CuCdSn2O4 (Amm2)

CuCdSn2O4 was derived from MgCdSn2O4 (Amm2; itself made from SnO by substitution) by replacing Mg by Cu.

VASP relaxed the cell in PBE, with PBE PAW potentials (O, Cu, Cd, Sn_d), a 520 eV cutoff, Gaussian smearing of 0.02 eV. A copy was also relaxed with the machine-learned potential MACE-MPA-0.

Computing times, on virtual CPUs of a shared server
Method | k-points | One run
PBE (VASP) | 8×4×4 | 4.5 min on 2 CPUs
r2SCAN (VASP) | 8×4×4 | 7.3 min on 6 CPUs
HSE06 (VASP) | 4×2×2 | 8.9 min on 8 CPUs
MACE-MPA-0 | n/a | under 1 s on 1 CPU
One run is the wall time to compute the 8-atom cell from scratch, at fixed geometry with those k-points, plus any analysis of its bands, orbitals and charges, which differs between methods.

A machine-learned potential finds that this structure, once disturbed, distorts and gains at least 16 meV per atom. PBE often misses the gap of magnetic compounds like this one. The spins were started parallel, and another order may lie lower.

data_CuCdSn2O4
_symmetry_space_group_name_H-M 'Amm2'
_symmetry_Int_Tables_number 38
_cell_length_a 3.196
_cell_length_b 9.323
_cell_length_c 8.602
_cell_angle_alpha 90
_cell_angle_beta 90
_cell_angle_gamma 90
loop_
_atom_site_label
_atom_site_fract_x
_atom_site_fract_y
_atom_site_fract_z
O1 0.5 0 0.4057
O2 0 0.2325 0.213
O3 0.5 0 0.7056
Cu1 0 0 0.5545
Cd1 0 0 0.2019
Sn1 0.5 0.3084 0.3531

Cd has 4 O at 2.17 to 2.37 Å; Cu has 4 O at 2.05 to 2.06 Å; Sn has 3 O at 2.12 to 2.19 Å.

At 0 K, MACE-MPA-0 finds it unstable, with imaginary vibration at the zone centre (down to 38i cm⁻¹).

Method | Formation energy (eV/atom) | Spin moment per atom (μB) | Volume per atom (Å³)
PBE | −0.876 | 0.12 | 16.02
MACE-MPA-0 | −1.000 | n/a | 18.49

It has no band gap in PBE. In GPAW, PBE converged to another spin state.